CoNi3Ag2 (P3m1)

CoNi3Ag2 was modelled from CoNi3Cu2 (P3m1; itself made from Ni by substitution) by replacing Cu by Ag.

How was it computed?
Structure relaxed by PBEsol in the program VASP. Also run on that structure: r2SCAN (VASP). Relaxed separately: the machine-learned potential MACE-MPA-0.

Computing times, on virtual CPUs of a shared Intel Xeon server
Method | k-points | One run
PBEsol (VASP) | 18×18×3 | not given
r2SCAN (VASP) | 18×18×3 | not given
MACE-MPA-0 | n/a | under 1 s on 1 CPU
PBEsol+DMFT (w2dynamics) | 22×22×4 | 17 min on 16 CPUs
One run is the wall time to compute the 6-atom cell from scratch, at fixed geometry with those k-points, plus any analysis of its bands, orbitals and charges, which differs between methods. DMFT's k-points and times are for primitive cells, which can have fewer atoms, and one run covers its bands and all the iterations of its loop.

The density of states is a broadened average over interpolated bands, and can be 20% or more from the value at the Fermi level itself. The spins were started parallel, and another order may lie lower.

Where are the atoms?
The crystal is trigonal (P3m1). Its primitive cell in fractional coordinates:
a, b, c = 2.622, 2.622, 12.686 Å; α, β, γ = 90°, 90°, 120°
Co 0.3333 0.6667 0.6744
Ni 0 0 0.9757
Ni 0.6667 0.3333 0.8247
Ni 0 0 0.5255
Ag 0.6667 0.3333 0.3489
Ag 0.3333 0.6667 0.1508

What does the calculation predict?
Property | PBEsol | MACE-MPA-0 | r2SCAN
Formation energy (eV/atom) | 0.195 | 0.193 | n/a
Spin moment per atom (μB) | 0.57 | n/a | 0.64
Volume per atom (Å³) | 12.59 | 13.42 | n/a
Bulk modulus (GPa) | n/a | 144 | n/a
Density of states at E_F (states/eV per atom) | 1.13 | n/a | 1.00

It has no band gap in PBEsol, and the states at the Fermi level are mainly Ni d and Co d. Dynamical mean-field theory (PBEsol+DMFT in w2dynamics; U = 7.3 eV and J = 0.88 eV on Co d; U = 8.5 eV and J = 0.93 eV on Ni d) describes the paramagnet at 600 K. Such results depend on U and J. The paramagnet is a metal whose quasiparticles are damped, so its mass enhancement is rough. It has a mass enhancement of 2.9 and unscreened d moments of up to 1.3 μB.

What is known of its stability?
At 0 K, MACE-MPA-0 finds no imaginary vibration at the zone centre. In PBEsol it is unstable against its elements.